Ba2IrCuGa4 (Amm2)

This crystal was derived from Ba2IrCuAl4 (Amm2) by replacing Al by Ga.

We optimised the atoms and lattice with plane-wave r2SCAN in VASP, keeping the symmetry. For comparison we relaxed it with PBEsol (GPAW) and the machine-learned potential PET-MAD-S 1.6.

Computing times, on virtual CPUs of a shared AMD EPYC server
Method | k-points | One run
r2SCAN (VASP) | 5×9×9 | not given
r2SCAN (GPAW) | 5×9×9 | 7.3 min on 8 CPUs
PBEsol (GPAW) | 5×9×9 | 2.8 min on 6 CPUs
PET-MAD-S 1.6 | n/a | under 1 s on 1 CPU
One run is the wall time to compute the 8-atom cell from scratch, at fixed geometry with those k-points, plus any analysis of its bands, orbitals and charges, which differs between methods.

The density of states is a broadened average over interpolated bands, and can be 20% or more from the value at the Fermi level itself. The k-mesh alone can make changes of about 3% in the density of states, so its trend here is hardly resolved.

The crystal is orthorhombic (Amm2). Its primitive cell in POSCAR format:
Ba2IrCuGa4
1.0
0 0 7.2977
-2.0872 -6.0572 0
2.0872 -6.0572 0
Ga Cu Ba Ir
4 1 2 1
Direct
0.1919 0.728 0.728
0.8081 0.728 0.728
0.3145 0.3624 0.3624
0.6855 0.3624 0.3624
0.5 0.8161 0.8161
0 0.9968 0.9968
0.5 0.0866 0.0866
0 0.2631 0.2631

Property | r2SCAN | PBEsol | PET-MAD-S 1.6
Formation energy (eV/atom) | −0.497 | −0.425 | −0.519
Volume per atom (Å³) | 23.07 | 22.53 | 23.05
Bulk modulus (GPa) | n/a | n/a | 58
Density of states at E_F (states/eV per atom) | 0.50 | 0.56 | n/a

It has no band gap in r2SCAN, and the states at the Fermi level are mainly Ga p and Ir d.

At 0 K, PET-MAD-S 1.6 finds no imaginary vibration in a supercell of 64 atoms.